Crystal record: Tb2Cr3Ru (Ama2)

The starting structure is that of Hf2V3Ru (P63/mmc), with Hf replaced by Tb, and V replaced by Cr.

Method
VASP relaxed the atoms and the lattice in PBE, with PBE PAW potentials (Cr_pv, Ru_pv, Tb_3), a 520 eV cutoff, Gaussian smearing of 0.1 eV and 6×6×3 k-points along the computed cell's own vectors. The spins are collinear and spin–orbit coupling is left out, so no moment has an orbital part. An atom's moment is the part within a sphere round it, so the atoms' moments needn't add up to the cell's. In a test, such moments on V to Ni lay typically 0.2 to 0.4 μB from measured ordered moments. In a test, a search of spin orders like the one below ended with antiparallel spins for three in four known antiferromagnets, and with parallel ones for seven in eight ferromagnets.

Computing times, on virtual CPUs of a shared server
Method | k-points | Work | Runs | Total CPU time
PBE (VASP) | 6×6×3 | 1 cell of 12 atoms, relaxed | 12 | 6.2 h
A total includes any relaxation, mostly from another method's geometry, and further runs for band edges, spin states, other properties or references, whose cells and meshes can differ.

The 4f electrons of Tb are frozen in the core, as in Tb³⁺, so no computed moment includes theirs. By Hund's rules the free ion has 9 μB, from spin and orbit together, and a crystal's field can lower that. The PBE formation energy is against the pure elements, each relaxed by the same method, and has no fitted corrections. In a test on known compounds, such values lay typically 0.05 eV per atom from measured enthalpies, and over 0.18 in one case of ten.

Structure
The crystal is orthorhombic (Ama2). Its 12-atom cell in JSON:
{"lattice_angstrom": [[5.293, 0.1435, 0.0], [-2.5223, 4.3687, 0.0], [0.0, 0.0, 9.0905]], "species": ["Cr", "Cr", "Cr", "Cr", "Cr", "Cr", "Ru", "Ru", "Tb", "Tb", "Tb", "Tb"], "fractional": [[0.1599, 0.3242, 0.75], [0.666, 0.8394, 0.75], [0.183, 0.82, 0.75], [0.817, 0.637, 0.25], [0.334, 0.1734, 0.25], [0.8401, 0.1642, 0.25], [0.0, 0.0099, 0.0], [0.0, 0.0099, 0.5], [0.6727, 0.3419, 0.9363], [0.3273, 0.6692, 0.0637], [0.3273, 0.6692, 0.4363], [0.6727, 0.3419, 0.5637]]}

Spin moments in μB, without the 4f electrons of Tb, in the same order of atoms:
PBE: −1.84 −2.16 2.36 −2.36 2.16 1.85 0.00 0.00 0.01 −0.01 −0.01 0.01

Results
Property | Method and value
Net spin moment of the 12-atom cell, without the 4f electrons of Tb | PBE gives 0.01 μB
Formation energy | PBE gives 0.131 eV/atom
Volume | PBE gives 17.79 Å³ per atom

In PBE the state given has antiparallel spins that cancel, and no gap or one of under 0.1 eV. Its spins started with sizes of 3 μB on Cr. The crystal was first relaxed from a start with parallel spins, and two other patterns of signs were then tried at that geometry. The lower lay 40 meV per atom of Cr below the first state, so it was relaxed in its turn and is the one given. The first had no atom with a moment of 0.1 μB or more, with a net moment of 0.00 μB for this cell. An order that wasn't tried may lie lower. The relaxation kept the symmetry of the atoms and their starting spins. Any distortions of under 0.02 Å were then averaged out. The crystal started in the space group P63/mmc and ended in Ama2. That change may belong to this one state at 0 K, and need not be seen in a sample.

As the formation energy is positive, the crystal is unstable against its elements in this method.